MgZn2S2Se (I4mm)

This crystal was built from MgPb2S2Se (I4mm; itself made from PbS by substitution) by replacing Pb by Zn.

How was it computed?
Structure relaxed by r2SCAN in the program VASP. Relaxed separately: PBEsol (VASP) and the machine-learned potential PET-OMAD-S.

Computing times, on virtual CPUs of a shared AMD EPYC server
Method | k-points | One run
r2SCAN (VASP) | 10×10×10 | 5.4 min on 2 CPUs
PBEsol (VASP) | 10×10×10 | 2.3 min on 1 CPU
HSE06 (VASP) | 10×10×10 | 47 min on 16 CPUs
PET-OMAD-S | n/a | under 1 s on 1 CPU
One run is the wall time to compute the 6-atom cell from scratch, at fixed geometry with those k-points, plus any analysis of its bands, orbitals and charges, which differs between methods. HSE06 (VASP) takes its exact exchange from every second k-point along each axis.

A machine-learned potential finds that this structure, once disturbed, distorts and gains at least 186 meV per atom. The formation energy's elemental references include the S8 molecule. The density of states is a broadened average over interpolated bands, and can be 20% or more from the value at the Fermi level itself.

Where are the atoms?
data_MgZn2S2Se
_symmetry_space_group_name_H-M 'I4mm'
_symmetry_Int_Tables_number 107
_cell_length_a 3.545
_cell_length_b 3.545
_cell_length_c 17.878
_cell_angle_alpha 90
_cell_angle_beta 90
_cell_angle_gamma 90
loop_
_atom_site_label
_atom_site_fract_x
_atom_site_fract_y
_atom_site_fract_z
Mg1 0 0 0.3397
S1 0 0 0.1547
S2 0 0 0.8131
Se1 0 0 0.486
Zn1 0 0 0.0238
Zn2 0 0 0.6827

What does the calculation predict?
Method | Formation energy (eV/atom) | Volume per atom (Å³) | Bulk modulus (GPa) | Density of states at E_F (states/eV per atom)
r2SCAN | −0.956 | 18.72 | n/a | 0.07
PBEsol | −0.798 | 18.27 | n/a | 0.09
PET-OMAD-S | −0.808 | 18.38 | 63 | n/a

It has no band gap in r2SCAN, and the states at the Fermi level are mainly Se p.

What is known of its stability?
At 0 K, PET-OMAD-S finds it unstable, with imaginary vibration in a supercell of 24 atoms (down to 131i cm⁻¹).